Relaxed structures: Sn2GeSi

Films of Sn2GeSi with (110) faces were cut to different thicknesses. Hydrogen caps every broken bond. The in-plane lattice was held at the bulk's, and all atoms relaxed.

Sn2GeSi (I-42d), relaxed in HSE06:
{"group": "I-42d", "cell": {"a": 6.066, "c": 12.131}, "sites": [["Ge", "4a", 0, 0, 0], ["Si", "4b", 0, 0, 0.5], ["Sn", "8d", 0.2438, 0.75, 0.625]]}

Sn2GeSi (I-42d), relaxed in r2SCAN+rVV10+SOC:
{"group": "I-42d", "cell": {"a": 6.046, "c": 12.092}, "sites": [["Ge", "4a", 0, 0, 0], ["Si", "4b", 0, 0, 0.5], ["Sn", "8d", 0.2443, 0.75, 0.625]]}

The (110) surface of Sn2GeSi (I-42d), 4.3 Å film, hydrogen-capped, relaxed in HSE06:
16
Lattice="7.4287 0 0 -2.4755 7.0042 0 0 0 18.0397" pbc="T T F"
H 1.696 6.702 6.543
H -0.808 3.177 6.577
H 3.175 2.97 6.746
H -1.783 6.552 6.776
Sn 2.508 6.13 7.947
Si 7.402 0.025 7.995
Sn -0.007 2.608 7.99
Ge 2.455 3.511 7.997
Ge 3.692 0.009 10.043
Si 6.165 3.527 10.045
Sn 3.746 2.627 10.093
Sn -1.245 6.111 10.05
H -0.545 3.05 11.264
H 1.938 6.472 11.294
H 2.934 3.2 11.497
H -2.046 6.679 11.462

The (110) surface of Sn2GeSi (I-42d), 4.3 Å film, hydrogen-capped, relaxed in PBEsol:
16
Lattice="7.4169 0 0 -2.4715 6.993 0 0 0 18.0397" pbc="T T F"
H 1.685 6.698 6.547
H -0.813 3.175 6.579
H 3.174 2.965 6.739
H -1.774 6.535 6.766
Si 7.392 0.024 7.997
Sn -0.005 2.603 7.996
Ge 2.451 3.506 7.999
Sn 2.505 6.119 7.955
Ge 3.687 0.009 10.041
Si 6.156 3.52 10.043
Sn -1.241 6.099 10.044
Sn 3.741 2.623 10.085
H -0.539 3.039 11.274
H 1.938 6.461 11.301
H 2.921 3.202 11.493
H -2.048 6.672 11.461

The (110) surface of Sn2GeSi (I-42d), 4.3 Å film, hydrogen-capped, relaxed in r2SCAN:
16
Lattice="7.4348 -0.0002 0 -2.4778 7.0098 0 0 0 18.0397" pbc="T T F"
H 1.692 6.706 6.548
H -0.809 3.185 6.584
H 3.174 2.976 6.748
H -1.785 6.556 6.77
Sn 2.512 6.132 7.95
Si 7.412 0.023 7.99
Sn -0.005 2.609 7.994
Ge 2.457 3.513 7.998
Ge 3.696 0.008 10.042
Si 6.173 3.528 10.05
Sn -1.243 6.114 10.046
Sn 3.751 2.628 10.09
H -0.546 3.051 11.27
H 1.935 6.48 11.291
H 2.931 3.201 11.492
H -2.048 6.689 11.456

The (110) surface of Sn2GeSi (I-42d), 4.3 Å film, hydrogen-capped, relaxed in r2SCAN+rVV10+SOC:
16
Lattice="7.4047 -0.0002 0 -2.4677 6.9814 0 0 0 18.0397" pbc="T T F"
H -0.821 3.186 6.594
H 1.668 6.687 6.555
H 3.174 2.953 6.748
H -1.764 6.522 6.764
Sn 2.499 6.108 7.948
Si 7.387 0.019 7.982
Sn -0.006 2.601 7.995
Ge 2.453 3.495 7.994
Ge 3.687 0.004 10.046
Sn -1.24 6.092 10.045
Sn 3.733 2.618 10.091
Si 6.153 3.51 10.058
H -0.53 3.032 11.276
H 1.94 6.443 11.292
H -2.055 6.677 11.445
H 2.902 3.196 11.484

The (110) surface of Sn2GeSi (I-42d), 6.4 Å film, hydrogen-capped, relaxed in HSE06:
20
Lattice="7.4287 0 0 -2.4755 7.0042 0 0 0 20.181" pbc="T T F"
H -0.824 3.176 6.592
H 1.691 6.718 6.557
H 3.173 2.969 6.74
H -1.78 6.553 6.762
Si 7.414 0.017 7.991
Sn -0.012 2.604 7.999
Ge 2.454 3.511 7.993
Sn 2.512 6.134 7.954
Sn 3.734 2.636 10.115
Si 6.186 3.506 10.09
Sn -1.24 6.108 10.066
Ge 1.247 6.998 10.09
Ge 7.413 0.018 12.188
Sn 0.017 2.645 12.182
Si 2.455 3.51 12.19
Sn 2.484 6.094 12.227
H 3.134 2.997 13.419
H -1.741 6.526 13.441
H -0.792 3.221 13.589
H 1.66 6.673 13.624

The (110) surface of Sn2GeSi (I-42d), 6.4 Å film, hydrogen-capped, relaxed in PBEsol:
20
Lattice="7.4169 0 0 -2.4715 6.993 0 0 0 20.181" pbc="T T F"
H -0.826 3.176 6.593
H 1.681 6.71 6.559
H 3.171 2.96 6.742
H -1.771 6.539 6.756
Si 7.402 0.017 7.997
Sn -0.011 2.6 8.008
Ge 2.449 3.506 8.004
Sn 2.509 6.123 7.963
Sn 3.728 2.631 10.116
Si 6.175 3.501 10.09
Sn -1.237 6.098 10.065
Ge 1.245 6.987 10.09
Ge 7.4 0.019 12.177
Sn 0.017 2.641 12.173
Si 2.451 3.504 12.184
Sn 2.481 6.084 12.218
H 3.134 2.987 13.425
H -1.733 6.513 13.439
H -0.797 3.217 13.588
H 1.652 6.669 13.622

The (110) surface of Sn2GeSi (I-42d), 6.4 Å film, hydrogen-capped, relaxed in r2SCAN:
20
Lattice="7.4348 -0.0002 0 -2.4778 7.0098 0 0 0 20.181" pbc="T T F"
H -0.821 3.184 6.591
H 1.688 6.719 6.559
H 3.173 2.974 6.748
H -1.783 6.558 6.757
Si 7.422 0.016 7.987
Sn -0.011 2.606 8
Ge 2.456 3.514 7.999
Sn 2.514 6.137 7.956
Sn 3.737 2.636 10.117
Si 6.191 3.508 10.09
Sn -1.239 6.113 10.064
Ge 1.249 7.003 10.09
Ge 7.419 0.018 12.182
Sn 0.018 2.646 12.181
Si 2.459 3.512 12.194
Sn 2.487 6.099 12.224
H 3.136 3 13.424
H -1.746 6.532 13.433
H -0.797 3.218 13.59
H 1.663 6.684 13.622

The (110) surface of Sn2GeSi (I-42d), 6.4 Å film, hydrogen-capped, relaxed in r2SCAN+rVV10+SOC:
20
Lattice="7.4047 -0.0002 0 -2.4677 6.9814 0 0 0 20.181" pbc="T T F"
H -0.831 3.183 6.597
H 1.665 6.699 6.567
H 3.173 2.952 6.754
H -1.763 6.523 6.757
Si 7.395 0.014 7.983
Sn -0.013 2.598 7.999
Ge 2.449 3.497 8
Sn 2.501 6.114 7.957
Sn 3.72 2.626 10.119
Si 6.168 3.493 10.09
Sn -1.235 6.09 10.062
Ge 1.246 6.973 10.09
Ge 7.392 0.016 12.181
Sn 0.014 2.637 12.182
Si 2.452 3.495 12.198
Sn 2.475 6.076 12.224
H 3.136 2.979 13.424
H -1.725 6.496 13.427
H -0.809 3.213 13.584
H 1.644 6.67 13.614

The (110) surface of Sn2GeSi (I-42d), 8.6 Å film, hydrogen-capped, relaxed in HSE06:
24
Lattice="7.4287 0 0 -2.4755 7.0042 0 0 0 22.3222" pbc="T T F"
H -0.827 3.174 6.589
H 1.688 6.724 6.556
H 3.178 2.97 6.743
H -1.777 6.546 6.766
Si 7.412 0.016 7.99
Sn -0.011 2.602 7.995
Ge 2.452 3.514 7.991
Sn 2.511 6.136 7.951
Sn 3.729 2.644 10.122
Si 6.19 3.502 10.092
Sn -1.244 6.106 10.072
Ge 1.245 7.001 10.093
Sn 0.015 2.644 12.2
Si 2.475 3.502 12.23
Ge -2.469 7.001 12.23
Sn 2.471 6.106 12.251
Si 3.698 0.016 14.332
Sn 3.703 2.602 14.327
Ge 6.166 3.515 14.331
Sn -1.204 6.136 14.371
H -0.536 2.97 15.58
H 1.937 6.546 15.556
H 2.888 3.174 15.733
H -2.027 6.724 15.766

The (110) surface of Sn2GeSi (I-42d), 8.6 Å film, hydrogen-capped, relaxed in PBEsol:
24
Lattice="7.4169 0 0 -2.4715 6.993 0 0 0 22.3222" pbc="T T F"
H -0.832 3.175 6.595
H 1.675 6.719 6.565
H 3.178 2.961 6.746
H -1.766 6.531 6.762
Si 7.401 0.016 7.998
Sn -0.01 2.598 8.006
Ge 2.447 3.509 8.002
Sn 2.507 6.126 7.964
Sn 3.724 2.639 10.125
Si 6.18 3.496 10.097
Sn -1.241 6.095 10.074
Ge 1.243 6.99 10.098
Sn 0.016 2.639 12.197
Si 2.472 3.496 12.226
Sn 2.468 6.095 12.248
Ge -2.465 6.99 12.224
Si 3.693 0.016 14.325
Sn 3.698 2.598 14.316
Ge 6.156 3.509 14.32
Sn -1.202 6.126 14.358
H -0.531 2.961 15.576
H 1.942 6.531 15.56
H 2.877 3.175 15.728
H -2.034 6.719 15.757

The (110) surface of Sn2GeSi (I-42d), 8.6 Å film, hydrogen-capped, relaxed in r2SCAN:
24
Lattice="7.4348 -0.0002 0 -2.4778 7.0098 0 0 0 22.3222" pbc="T T F"
H -0.826 3.181 6.588
H 1.683 6.728 6.56
H 3.177 2.976 6.745
H -1.779 6.55 6.762
Si 7.42 0.015 7.987
Sn -0.01 2.605 7.995
Ge 2.453 3.517 7.993
Sn 2.512 6.14 7.955
Sn 3.734 2.644 10.12
Si -1.239 3.504 10.093
Sn -1.243 6.11 10.071
Ge 1.247 7.006 10.095
Sn 0.016 2.644 12.202
Si 2.479 3.503 12.229
Ge -2.471 7.006 12.228
Sn 2.474 6.11 12.252
Si 3.702 0.015 14.336
Sn 3.708 2.604 14.328
Ge 6.171 3.517 14.33
Sn -1.205 6.14 14.367
H -0.541 2.977 15.577
H 1.938 6.55 15.56
H 2.891 3.181 15.734
H -2.034 6.728 15.762

The (110) surface of Sn2GeSi (I-42d), 8.6 Å film, hydrogen-capped, relaxed in r2SCAN+rVV10+SOC:
24
Lattice="7.4047 -0.0002 0 -2.4677 6.9814 0 0 0 22.3222" pbc="T T F"
H -0.836 3.18 6.599
H 1.66 6.71 6.575
H 3.177 2.956 6.752
H -1.76 6.515 6.765
Si 7.394 0.012 7.986
Sn -0.012 2.596 7.998
Ge 2.447 3.5 7.995
Sn 2.5 6.117 7.961
Sn 3.717 2.633 10.122
Si -1.233 3.488 10.096
Sn -1.238 6.087 10.071
Ge 1.244 6.977 10.1
Sn 0.015 2.633 12.2
Si 2.47 3.488 12.227
Ge -2.459 6.977 12.223
Sn 2.465 6.087 12.251
Si 3.692 0.012 14.336
Sn 3.69 2.596 14.324
Ge 6.149 3.5 14.327
Sn -1.203 6.117 14.361
H -0.526 2.956 15.57
H 1.942 6.514 15.558
H 2.866 3.18 15.724
H -2.043 6.71 15.747
